Relaxed structures: Ge5C

Films of Ge5C with (100) faces were cut to different thicknesses. Hydrogen caps every broken bond. The in-plane lattice was held at the bulk's, and all atoms relaxed.

Ge5C (I-4m2), relaxed in PBEsol (GPAW):
{"group": "I-4m2", "cell": {"a": 3.747, "c": 16.151}, "sites": [["C", "2d", 0, 0.5, 0.75], ["Ge", "2a", 0, 0, 0], ["Ge", "4e", 0, 0, 0.3147], ["Ge", "4f", 0, 0.5, 0.0922]]}

The (100) surface of Ge5C (I-4m2), 3.7 Å film, hydrogen-capped, relaxed in PBEsol (GPAW):
24
Lattice="3.7476 0 0 0 16.1498 0 0 0 17.5932" pbc="T T F"
H 0 6.059 5.985
H 1.874 3.507 6.339
H 1.874 9.257 6.45
H 0 0.256 6.716
H 1.874 13.977 7.06
Ge 0 6.747 7.384
H 0 11.607 7.478
Ge 1.874 8.2 7.602
Ge 1.874 2.76 7.71
Ge 0 1.298 7.874
C 0 12.176 8.428
Ge 1.874 13.195 8.413
C 1.874 4.101 9.165
Ge 0 5.12 9.18
Ge 1.874 9.372 9.719
Ge 0 10.835 9.883
Ge 0 0.125 9.991
H 1.874 3.532 10.116
Ge 1.874 14.822 10.21
H 0 5.903 10.534
H 1.874 8.331 10.877
H 0 1.182 11.143
H 0 11.582 11.254
H 1.874 14.133 11.609

The (100) surface of Ge5C (I-4m2), 5.6 Å film, hydrogen-capped, relaxed in PBEsol (GPAW):
30
Lattice="3.7476 0 0 0 16.1498 0 0 0 19.4627" pbc="T T F"
H 0 5.765 6.426
H 0 0.856 6.481
H 1.874 8.951 6.479
H 1.874 13.729 6.469
H 1.874 4.025 6.87
H 0 11.336 7.241
Ge 0 6.596 7.747
Ge 1.874 8.068 7.772
Ge 0 1.552 7.877
Ge 1.874 13.082 7.894
Ge 1.874 3.017 8.067
C 0 12.075 8.069
C 1.874 4.097 9.731
Ge 0 5.163 9.731
Ge 1.874 9.487 9.731
Ge 0 10.986 9.731
Ge 1.874 14.665 9.731
Ge 0 16.141 9.731
Ge 1.874 3.017 11.396
C 0 12.075 11.394
Ge 0 1.552 11.586
Ge 1.874 13.082 11.569
Ge 0 6.596 11.716
Ge 1.874 8.068 11.691
H 0 11.336 12.222
H 1.874 4.025 12.593
H 0 0.856 12.982
H 0 5.765 13.037
H 1.874 8.951 12.984
H 1.874 13.729 12.993

The (100) surface of Ge5C (I-4m2), 7.5 Å film, hydrogen-capped, relaxed in PBEsol (GPAW):
36
Lattice="3.7476 0 0 0 16.1498 0 0 0 21.3322" pbc="T T F"
H 0 1.166 6.29
H 1.874 13.353 6.348
H 0 5.871 6.468
H 1.874 9.023 6.612
H 1.874 4.222 6.992
H 0 11.075 7.413
Ge 0 1.69 7.76
Ge 0 6.639 7.826
Ge 1.874 12.875 7.838
Ge 1.874 8.118 7.892
Ge 1.874 3.13 8.113
C 0 11.911 8.144
Ge 1.874 14.639 9.492
Ge 0 16.121 9.464
C 1.874 4.121 9.838
Ge 0 5.194 9.812
Ge 1.874 9.468 9.907
Ge 0 10.984 9.908
Ge 0 1.394 11.426
Ge 1.874 2.91 11.424
C 0 12.196 11.494
Ge 1.874 13.269 11.521
Ge 0 6.564 11.841
Ge 1.874 8.046 11.868
C 1.874 3.837 13.189
Ge 0 11.204 13.219
Ge 0 0.043 13.441
Ge 0 4.8 13.495
Ge 1.874 14.714 13.506
Ge 1.874 9.765 13.572
H 1.874 3 13.919
H 0 12.297 14.34
H 0 0.948 14.72
H 1.874 13.946 14.864
H 0 5.279 14.984
H 1.874 9.241 15.042
